Computed properties of SnReS4 (P3m1)

This crystal was built from SnMoSe4 (P3m1; itself made from SnS2 by substitution) by replacing Se by S, then replacing Mo by Re.

The geometry is from rev-vdW-DF2 (VASP, 450 eV cutoff) under symmetry constraints. Single-point runs followed with LDA (GPAW).

Computing times, on virtual CPUs of a shared server
Method | k-points | One run
rev-vdW-DF2 (VASP) | 13×13×3 | not given
LDA (GPAW) | 13×13×3 | 2 min on 8 CPUs
One run is the wall time to compute the 6-atom cell from scratch, at fixed geometry with those k-points, plus any analysis of its bands, orbitals and charges, which differs between methods.

A machine-learned potential finds that this structure, once disturbed, distorts and gains at least 140 meV per atom. The density of states is a broadened average over interpolated bands, and can be 20% or more from the value at the Fermi level itself. The formation energy's elemental references include the S8 molecule. The spins were started parallel, and another order may lie lower.

The crystal is trigonal (P3m1). Its primitive cell in extended XYZ format, in Å:
6
Lattice="3.5258 0 0 -1.7629 3.0534 0 0 0 11.45" pbc="T T T"
S 1.763 1.018 8.513
S 0 2.036 2.941
S 0 0 11.315
S 0 0 5.852
Re 0 2.036 7.186
Sn 1.763 1.018 1.405

Property | rev-vdW-DF2 | LDA
Formation energy (eV/atom) | −0.333 | n/a
Spin moment per atom (μB) | 0.14 | 0.13
Volume per atom (Å³) | 20.54 | n/a
Density of states at E_F (states/eV per atom) | 0.43 | 0.50

It has no band gap in rev-vdW-DF2, and the states at the Fermi level are mainly Re d and S p.